Computed properties of InAlCTe (Pmm2)

InAlCTe was derived from InAlCSe (Pmm2; itself made from InAlSb2 by substitution) by replacing Se by Te.

PBE: plane-wave DFT (VASP), gave the structure
PET-OMat-S: machine-learned potential, relaxed for itself
r2SCAN: meta-GGA DFT (VASP), relaxed for itself

Computing times, on virtual CPUs of a shared server
Method | k-points | One run
PBE (VASP) | 10×10×7 | 91 s on 1 CPU
r2SCAN (VASP) | 10×10×7 | 3.3 min on 2 CPUs
PET-OMat-S | n/a | under 1 s on 1 CPU
One run is the wall time to compute the 4-atom cell from scratch, at fixed geometry with those k-points, plus any analysis of its bands, orbitals and charges, which differs between methods.

The density of states is a broadened average over interpolated bands, and can be 20% or more from the value at the Fermi level itself. The formation energy's elemental references include diamond-cubic C. The Fermi velocity is from interpolated bands, which at times puts it 10 to 20% too low.

Property | PBE | PET-OMat-S | r2SCAN
Formation energy (eV/atom) | 0.181 | 0.178 | n/a
Volume per atom (Å³) | 22.01 | 22.06 | 21.55
Bulk modulus (GPa) | 72 | 71 | n/a
Density of states at E_F (states/eV per atom) | 0.16 | n/a | 0.11
Shear modulus (GPa) | 31 | 34 | n/a
Debye temperature from elasticity (K) | 285 | 302 | n/a
Highest phonon at Γ (cm⁻¹) | 647 | 624 | n/a
Mean Fermi velocity (10⁵ m/s) | 5.0 | n/a | n/a

It has no band gap in PBE, and the states at the Fermi level are mainly Te p.

At 0 K, PBE finds no imaginary vibration at the zone centre. In PBE it is unstable against its elements.

data_InAlCTe
_symmetry_space_group_name_H-M 'Pmm2'
_symmetry_Int_Tables_number 25
_cell_length_a 3.672
_cell_length_b 3.973
_cell_length_c 6.034
_cell_angle_alpha 90
_cell_angle_beta 90
_cell_angle_gamma 90
loop_
_atom_site_label
_atom_site_fract_x
_atom_site_fract_y
_atom_site_fract_z
C1 0.5 0 0.7719
Al1 0 0 0.9149
Te1 0 0.5 0.2173
In1 0.5 0.5 0.5959